WMoCo3Al3 (Pmm2)

This crystal was built from NbMoCo3Al3 (Pmm2; itself made from NbMoAl6 by substitution) by replacing Nb by W.

How was it computed?
Our DFT code relaxed the cell in r2SCAN, with our DFT code's soft PAW datasets, plane waves to 500 eV, Gaussian smearing of 0.1 eV. A copy was also relaxed with the hybrid HSE06 (our DFT code) and PBEsol (our DFT code).

Computing times, on virtual CPUs of a shared AMD EPYC server
Method | k-points | One run
r2SCAN (our DFT code) | 9×14×5 | 2.4 min on 2 CPUs
PBEsol (our DFT code) | 9×14×5 | 2.6 min on 1 CPU
MS-PBEl (VASP) | 9×14×5 | not given
r2SCAN (our DFT code, second run) | 9×14×5 | 2.4 min on 1 CPU
HSE06 (our DFT code) | 7×11×4 | 2 min on 8 CPUs
PBEsol+DMFT (w2dynamics) | 12×8×4 | not given
One run is the wall time to compute the 8-atom cell from scratch, at fixed geometry with those k-points, plus any analysis of its bands, orbitals and charges, which differs between methods. DMFT's k-points and times are for primitive cells, which can have fewer atoms, and one run covers its bands and all the iterations of its loop.

A machine-learned potential finds that this structure, once disturbed, distorts and gains at least 18 meV per atom. r2SCAN tends to overstate a metal's moments. HSE06 tends to make a metal's bands too wide and its moments too large, so a GGA is often nearer to measurement. The density of states is a broadened average over interpolated bands, and can be 20% or more from the value at the Fermi level itself. Bulk WMoCo3Al3 was computed with parallel spins. At its relaxed geometry under PBEsol, the lower of two antiparallel starts ends within 15 meV per magnetic atom, so the true order is left open. That test may not hold for r2SCAN, which finds much larger moments.

Where are the atoms?
The crystal is orthorhombic, Pmm2 (No. 25), with a = 2.879 Å, b = 4.342 Å, c = 8.534 Å. Its sites are Al 1c (1/2, 0, 0.742), 1b (0, 1/2, 0.223), 1c (1/2, 0, 0.280); Co 1d (1/2, 1/2, 0.981), 1a (0, 0, 0.512), 1b (0, 1/2, 0.750); W 1d (1/2, 1/2, 0.501); Mo 1a (0, 0, 0.010).

What is known of its stability?
At 0 K, the machine-learned potential SevenNet-0 finds it unstable, with imaginary vibration at the zone centre (down to 27i cm⁻¹).

What does the calculation predict?
Formation energy (eV/atom): r2SCAN gives −0.110, HSE06 gives −0.186, PBEsol gives −0.101
Spin moment per atom (μB): r2SCAN gives 0.67, HSE06 gives 0.77, PBEsol gives 0.13
Volume per atom (Å³): r2SCAN gives 13.33, HSE06 gives 13.59, PBEsol gives 12.86
Density of states at E_F (states/eV per atom): r2SCAN gives 0.41, HSE06 gives 0.22, PBEsol gives 0.95

It has no band gap in r2SCAN. It has none in HSE06 either. Dynamical mean-field theory (PBEsol+DMFT in w2dynamics; U = 7.3 eV and J = 0.88 eV on Co d; U = 3.2 eV and J = 0.53 eV on Mo d) describes the paramagnet at 600 K. Such results depend on U and J. The paramagnet is a metal whose quasiparticles are damped, so its mass enhancement is rough. It has a mass enhancement of 2.0 and unscreened d moments of up to 1.0 μB.